Relaxed structures: PdPtNi2Ge2

In PdPtNi2Ge2, every Pd atom was replaced by Ru, Rh or Ir. Each began in the structure of PdPtNi2Ge2, and the atoms and the lattice relaxed within its symmetry.

IrPtNi2Ge2 (P4mm), relaxed in PBEsol:
{"group": "P4mm", "cell": {"a": 3.587, "c": 6.149}, "sites": [["Ge", "1a", 0, 0, 0.7483], ["Ge", "1b", 0.5, 0.5, 0.2507], ["Ir", "1a", 0, 0, 0.3539], ["Ni", "2c", 0, 0.5, 0.0005], ["Pt", "1b", 0.5, 0.5, 0.6447]]}
